LiCuAsCl (Pmmn)

LiCuAsCl was derived from LiAgAsCl (Pmn21; itself made from LiCuS2 by substitution) by replacing Ag by Cu.

Method
Structure relaxed by PBEsol in the program VASP.

Computing times, on virtual CPUs of a shared Intel Xeon (Granite Rapids) server
Method | k-points | One run
PBEsol (VASP) | 8×5×8 | not given
r2SCAN+SOC (our DFT code) | 8×5×8 | 9.9 min on 2 CPUs
One run is the wall time to compute the 8-atom cell from scratch, at fixed geometry with those k-points, plus any analysis of its bands, orbitals and charges, which differs between methods.

An atom moved by 0.8 Å as the cell relaxed, so its bonds may not be those that it was built with. The cell's proportions changed by 33% as it relaxed. The density of states is a broadened average over interpolated bands, and can be 20% or more from the value at the Fermi level itself.

Structure
The crystal is orthorhombic (Pmmn). Its primitive cell in extended XYZ format, in Å:
8
Lattice="3.9965 0 0 0 8.038 0 0 0 4.6706" pbc="T T T"
Li 1.998 3.125 0.584
Li 0 4.913 2.919
Cl 0 4.6 0.584
Cl 1.998 3.438 2.919
As 1.998 0.23 0.584
As 0 7.808 2.919
Cu 0 6.947 0.584
Cu 1.998 1.091 2.919

Properties
Method | Formation energy (eV/atom) | Volume per atom (Å³) | Density of states at E_F (states/eV per atom)
PBEsol | −0.712 | 18.75 | 0.22

It has no band gap in PBEsol, and the states at the Fermi level are mainly As p and Cu d. The machine-learned potential MACE-MPA-0 has no result, as it relaxes the parent to another structure.